Relaxed structures: Y2Hg2In

Biaxial strain was applied to Y2Hg2In in the (100) plane. Positive strain is tensile. The atoms and the rest of the lattice relaxed, so that the only stress is the imposed one.

Y2Hg2In (P4/mbm), -1.5% biaxial strain in the (100) plane, relaxed in r2SCAN (VASP):
{"group": "Pbam", "cell": {"a": 7.801, "b": 8.059, "c": 3.997}, "sites": [["Hg", "4h", 0.1308, 0.6283, 0.5], ["In", "2b", 0, 0, 0.5], ["Y", "4g", 0.1732, 0.3303, 0]]}

Y2Hg2In (P4/mbm), -1.5% biaxial strain in the (100) plane, relaxed in PBEsol (VASP):
{"group": "Pbam", "cell": {"a": 7.775, "b": 8.031, "c": 3.898}, "sites": [["Hg", "4h", 0.1302, 0.6274, 0.5], ["In", "2b", 0, 0, 0.5], ["Y", "4g", 0.1732, 0.3296, 0]]}

Y2Hg2In (P4/mbm), -3% biaxial strain in the (100) plane, relaxed in r2SCAN (VASP):
{"group": "Pbam", "cell": {"a": 7.682, "b": 8.215, "c": 3.936}, "sites": [["Hg", "4h", 0.1319, 0.6262, 0.5], ["In", "2b", 0, 0, 0.5], ["Y", "4g", 0.1751, 0.3312, 0]]}

Y2Hg2In (P4/mbm), -3% biaxial strain in the (100) plane, relaxed in PBEsol (VASP):
{"group": "Pbam", "cell": {"a": 7.657, "b": 8.195, "c": 3.839}, "sites": [["Hg", "4h", 0.1318, 0.6247, 0.5], ["In", "2b", 0, 0, 0.5], ["Y", "4g", 0.1745, 0.3296, 0]]}

Y2Hg2In (P4/mbm), -4.5% biaxial strain in the (100) plane, relaxed in r2SCAN (VASP):
{"group": "Pbam", "cell": {"a": 7.563, "b": 8.415, "c": 3.875}, "sites": [["Hg", "4h", 0.1337, 0.623, 0.5], ["In", "2b", 0, 0, 0.5], ["Y", "4g", 0.1766, 0.331, 0]]}

Y2Hg2In (P4/mbm), -4.5% biaxial strain in the (100) plane, relaxed in PBEsol (VASP):
{"group": "Pbam", "cell": {"a": 7.538, "b": 8.398, "c": 3.779}, "sites": [["Hg", "4h", 0.1339, 0.621, 0.5], ["In", "2b", 0, 0, 0.5], ["Y", "4g", 0.1752, 0.3285, 0]]}

Y2Hg2In (P4/mbm), -4.5% biaxial strain in the (100) plane, other dimensions held, relaxed in r2SCAN (VASP):
{"group": "Pbam", "cell": {"a": 7.563, "b": 7.92, "c": 3.875}, "sites": [["Hg", "4h", 0.1313, 0.628, 0.5], ["In", "2b", 0, 0, 0.5], ["Y", "4g", 0.1742, 0.3304, 0]]}

Y2Hg2In (P4/mbm), -4.5% biaxial strain in the (100) plane, other dimensions held, relaxed in PBEsol (VASP):
{"group": "Pbam", "cell": {"a": 7.538, "b": 7.894, "c": 3.779}, "sites": [["Hg", "4h", 0.1308, 0.627, 0.5], ["In", "2b", 0, 0, 0.5], ["Y", "4g", 0.1742, 0.3295, 0]]}
